Relaxed structures: Zr3TiSe8

Sheets with different numbers of (0001) layers were taken from layered Zr3TiSe8, stacked as in the bulk. Each sheet stands free in vacuum, and its atoms and in-plane lattice relaxed.

Zr3TiSe8 (R-3m), relaxed in rev-vdW-DF2 (CP2K):
{"group": "R-3m", "cell": {"a": 7.457, "c": 19.09}, "sites": [["Se", "6c", 0, 0, 0.2518], ["Se", "18h", 0.0118, 0.5059, 0.2492], ["Ti", "3b", 0, 0, 0.5], ["Zr", "9d", 0, 0.5, 0.5]]}

A sheet of Zr3TiSe8 (R-3m), 1 layer, relaxed in HSE06+D3 (VASP):
12
Lattice="7.452 0 0 -3.726 6.4536 0 0 0 16.2384" pbc="T T F"
Se 3.726 4.302 6.533
Se 1.935 1.034 6.58
Se 5.517 1.034 6.58
Se 0 4.385 6.58
Zr 0 0 8.119
Ti 3.726 0 8.119
Zr -1.863 3.227 8.119
Zr 1.863 3.227 8.119
Se 3.726 2.068 9.658
Se 0 2.151 9.706
Se -1.791 5.42 9.658
Se 1.791 5.42 9.658

A sheet of Zr3TiSe8 (R-3m), 1 layer, relaxed in rVV10 (our DFT code):
12
Lattice="7.538 0 0 -3.769 6.5281 0 0 0 16.2384" pbc="T T F"
Se 1.952 1.049 6.55
Se 5.586 1.049 6.55
Se 0 4.43 6.55
Se 3.769 4.352 6.5
Zr 0 0 8.119
Ti 3.769 0 8.119
Zr -1.884 3.264 8.119
Zr 1.884 3.264 8.119
Se 3.769 2.098 9.689
Se 0 2.176 9.739
Se -1.817 5.479 9.689
Se 1.817 5.479 9.689

A sheet of Zr3TiSe8 (R-3m), 1 layer, relaxed in r2SCAN+D3(BJ) (our DFT code):
12
Lattice="7.4774 0 0 -3.7387 6.4757 0 0 0 16.2384" pbc="T T F"
Se 3.739 4.317 6.531
Se 1.937 1.04 6.579
Se 5.54 1.04 6.579
Se 0 4.396 6.579
Zr 0 0 8.119
Ti 3.739 0 8.119
Zr -1.869 3.238 8.119
Zr 1.869 3.238 8.119
Se 3.739 2.08 9.659
Se 0 2.159 9.707
Se -1.801 5.436 9.659
Se 1.801 5.436 9.659

A sheet of Zr3TiSe8 (R-3m), 1 layer, relaxed in rev-vdW-DF2 (CP2K):
12
Lattice="7.4563 0 0 -3.7282 6.4574 0 0 0 16.2384" pbc="T T F"
Se 1.931 1.038 6.546
Se 5.526 1.038 6.546
Se 3.728 4.305 6.493
Se 0 4.382 6.546
Zr 0 0 8.119
Ti 3.728 0 8.119
Zr -1.864 3.229 8.119
Zr 1.864 3.229 8.119
Se 3.728 2.075 9.693
Se 0 2.152 9.746
Se -1.797 5.42 9.693
Se 1.797 5.42 9.693

A sheet of Zr3TiSe8 (R-3m), 2 layers, relaxed in HSE06+D3 (VASP):
24
Lattice="7.4467 0 0 -3.7234 6.449 0 0 0 22.5543" pbc="T T F"
Se 3.723 4.299 6.442
Se 1.935 1.033 6.491
Se 5.512 1.033 6.491
Se 0 4.384 6.491
Zr 0 0.001 8.029
Ti 3.723 0 8.034
Zr -1.861 3.224 8.029
Zr 1.861 3.224 8.029
Se 0 2.15 9.613
Se 3.723 2.068 9.569
Se -1.791 5.415 9.569
Se 1.791 5.415 9.569
Se 3.723 0 12.941
Se 0 0.082 12.985
Se -1.791 3.184 12.985
Se 1.791 3.184 12.985
Ti 0 2.15 14.52
Zr 3.723 2.149 14.525
Zr -1.861 5.374 14.525
Zr 1.861 5.374 14.525
Se 1.789 1.117 16.064
Se 5.658 1.117 16.064
Se 0 4.215 16.064
Se 3.723 4.299 16.112

A sheet of Zr3TiSe8 (R-3m), 2 layers, relaxed in rVV10 (our DFT code):
24
Lattice="7.5363 0 0 -3.7681 6.5266 0 0 0 22.5543" pbc="T T F"
Se 1.955 1.047 6.54
Se 5.581 1.047 6.54
Se 0 4.433 6.54
Se 3.768 4.351 6.485
Zr 0 0.002 8.102
Ti 3.768 0 8.128
Zr -1.882 3.262 8.102
Zr 1.882 3.262 8.102
Se 3.768 2.103 9.682
Se 0 2.176 9.725
Se -1.821 5.475 9.682
Se 1.821 5.475 9.682
Se 3.768 0 12.829
Se 0 0.073 12.872
Se -1.821 3.227 12.872
Se 1.821 3.227 12.872
Ti 0 2.176 14.426
Zr 3.768 2.173 14.452
Zr -1.882 5.44 14.452
Zr 1.882 5.44 14.452
Se 1.813 1.129 16.015
Se 5.723 1.129 16.015
Se 0 4.269 16.015
Se 3.768 4.351 16.069

A sheet of Zr3TiSe8 (R-3m), 2 layers, relaxed in r2SCAN+D3(BJ) (our DFT code):
24
Lattice="7.4716 0 0 -3.7358 6.4706 0 0 0 22.5543" pbc="T T F"
Se 3.736 4.314 6.526
Se 1.938 1.038 6.577
Se 5.534 1.038 6.577
Se 0 4.395 6.577
Zr 0 0.001 8.114
Ti 3.736 0 8.128
Zr -1.867 3.235 8.114
Zr 1.867 3.235 8.114
Se 3.736 2.081 9.658
Se 0 2.157 9.701
Se -1.802 5.43 9.658
Se 1.802 5.43 9.658
Se 3.736 0 12.853
Se 0 0.076 12.896
Se -1.802 3.197 12.896
Se 1.802 3.197 12.896
Ti 0 2.157 14.426
Zr 3.736 2.156 14.441
Zr -1.867 5.393 14.441
Zr 1.867 5.393 14.441
Se 1.798 1.119 15.977
Se 5.674 1.119 15.977
Se 0 4.233 15.977
Se 3.736 4.314 16.028

A sheet of Zr3TiSe8 (R-3m), 2 layers, relaxed in rev-vdW-DF2 (CP2K):
24
Lattice="7.4555 0 0 -3.7278 6.4567 0 0 0 22.5543" pbc="T T F"
Se 1.933 1.036 6.517
Se 5.523 1.036 6.517
Se 3.728 4.304 6.462
Se 0 4.384 6.517
Zr 0 0.001 8.088
Ti 3.728 0 8.102
Zr -1.863 3.228 8.088
Zr 1.863 3.228 8.088
Se 3.728 2.078 9.668
Se 0 2.152 9.714
Se -1.8 5.417 9.668
Se 1.8 5.417 9.668
Se 3.728 0 12.84
Se 0 0.074 12.887
Se -1.8 3.191 12.887
Se 1.8 3.191 12.887
Ti 0 2.152 14.453
Zr 3.728 2.151 14.466
Zr -1.863 5.381 14.466
Zr 1.863 5.381 14.466
Se 1.795 1.116 16.037
Se 5.66 1.116 16.037
Se 0 4.225 16.037
Se 3.728 4.304 16.092
